Relaxed structures: SrAu2GeO4

A uniaxial stress strained SrAu2GeO4 along [010]. Positive strain is tensile. Indices refer to the conventional cell of the ordered crystal (I222). The atoms and the rest of the lattice relaxed, so that the only stress is the imposed one.

SrAu2GeO4 (I222), unstable to distortion according to a learned potential, relaxed in HSE06 (VASP):
{"group": "I222", "cell": {"a": 5.715, "b": 6.617, "c": 7.185}, "sites": [["Au", "4h", 0, 0.2073, 0.5], ["Ge", "2d", 0, 0.5, 0], ["O", "8k", 0.1775, 0.3238, 0.1231], ["Sr", "2a", 0, 0, 0]]}

SrAu2GeO4 (I222), -1% uniaxial strain along [010], relaxed in HSE06 (VASP):
{"group": "I222", "cell": {"a": 5.722, "b": 6.551, "c": 7.218}, "sites": [["Au", "4h", 0, 0.2092, 0.5], ["Ge", "2d", 0, 0.5, 0], ["O", "8k", 0.178, 0.3231, 0.1229], ["Sr", "2a", 0, 0, 0]]}

SrAu2GeO4 (I222), -1% uniaxial strain along [010], relaxed in PBEsol (VASP):
{"group": "I222", "cell": {"a": 5.679, "b": 6.559, "c": 6.845}, "sites": [["Au", "4h", 0, 0.2069, 0.5], ["Ge", "2d", 0, 0.5, 0], ["O", "8k", 0.1788, 0.3227, 0.1347], ["Sr", "2a", 0, 0, 0]]}

SrAu2GeO4 (I222), -1% uniaxial strain along [010], relaxed in r2SCAN (VASP):
{"group": "I222", "cell": {"a": 5.721, "b": 6.584, "c": 6.911}, "sites": [["Au", "4h", 0, 0.2077, 0.5], ["Ge", "2d", 0, 0.5, 0], ["O", "8k", 0.1778, 0.3248, 0.1325], ["Sr", "2a", 0, 0, 0]]}

SrAu2GeO4 (I222), -2% uniaxial strain along [010], relaxed in HSE06 (VASP):
{"group": "I222", "cell": {"a": 5.728, "b": 6.485, "c": 7.252}, "sites": [["Au", "4h", 0, 0.2112, 0.5], ["Ge", "2d", 0, 0.5, 0], ["O", "8k", 0.1784, 0.3225, 0.1229], ["Sr", "2a", 0, 0, 0]]}

SrAu2GeO4 (I222), -2% uniaxial strain along [010], relaxed in PBEsol (VASP):
{"group": "I222", "cell": {"a": 5.685, "b": 6.493, "c": 6.879}, "sites": [["Au", "4h", 0, 0.209, 0.5], ["Ge", "2d", 0, 0.5, 0], ["O", "8k", 0.1793, 0.3221, 0.1346], ["Sr", "2a", 0, 0, 0]]}

SrAu2GeO4 (I222), -2% uniaxial strain along [010], relaxed in r2SCAN (VASP):
{"group": "I222", "cell": {"a": 5.728, "b": 6.517, "c": 6.942}, "sites": [["Au", "4h", 0, 0.2097, 0.5], ["Ge", "2d", 0, 0.5, 0], ["O", "8k", 0.1783, 0.3241, 0.1323], ["Sr", "2a", 0, 0, 0]]}

SrAu2GeO4 (I222), -3% uniaxial strain along [010], relaxed in HSE06 (VASP):
{"group": "I222", "cell": {"a": 5.736, "b": 6.419, "c": 7.281}, "sites": [["Au", "4h", 0, 0.2132, 0.5], ["Ge", "2d", 0, 0.5, 0], ["O", "8k", 0.1789, 0.322, 0.1229], ["Sr", "2a", 0, 0, 0]]}

SrAu2GeO4 (I222), -3% uniaxial strain along [010], relaxed in PBEsol (VASP):
{"group": "I222", "cell": {"a": 5.692, "b": 6.427, "c": 6.911}, "sites": [["Au", "4h", 0, 0.2111, 0.5], ["Ge", "2d", 0, 0.5, 0], ["O", "8k", 0.1799, 0.3216, 0.1345], ["Sr", "2a", 0, 0, 0]]}

SrAu2GeO4 (I222), -3% uniaxial strain along [010], relaxed in r2SCAN (VASP):
{"group": "I222", "cell": {"a": 5.735, "b": 6.451, "c": 6.971}, "sites": [["Au", "4h", 0, 0.2118, 0.5], ["Ge", "2d", 0, 0.5, 0], ["O", "8k", 0.1788, 0.3236, 0.1323], ["Sr", "2a", 0, 0, 0]]}

SrAu2GeO4 (I222), -3% uniaxial strain along [010], other dimensions held, relaxed in HSE06 (VASP):
{"group": "I222", "cell": {"a": 5.716, "b": 6.419, "c": 7.187}, "sites": [["Au", "4h", 0, 0.2133, 0.5], ["Ge", "2d", 0, 0.5, 0], ["O", "8k", 0.1787, 0.3225, 0.1255], ["Sr", "2a", 0, 0, 0]]}

SrAu2GeO4 (I222), -3% uniaxial strain along [010], other dimensions held, relaxed in PBEsol (VASP):
{"group": "I222", "cell": {"a": 5.673, "b": 6.427, "c": 6.809}, "sites": [["Au", "4h", 0, 0.2111, 0.5], ["Ge", "2d", 0, 0.5, 0], ["O", "8k", 0.1796, 0.3222, 0.1376], ["Sr", "2a", 0, 0, 0]]}

SrAu2GeO4 (I222), -3% uniaxial strain along [010], other dimensions held, relaxed in r2SCAN (VASP):
{"group": "I222", "cell": {"a": 5.714, "b": 6.451, "c": 6.877}, "sites": [["Au", "4h", 0, 0.2117, 0.5], ["Ge", "2d", 0, 0.5, 0], ["O", "8k", 0.1786, 0.3242, 0.1351], ["Sr", "2a", 0, 0, 0]]}
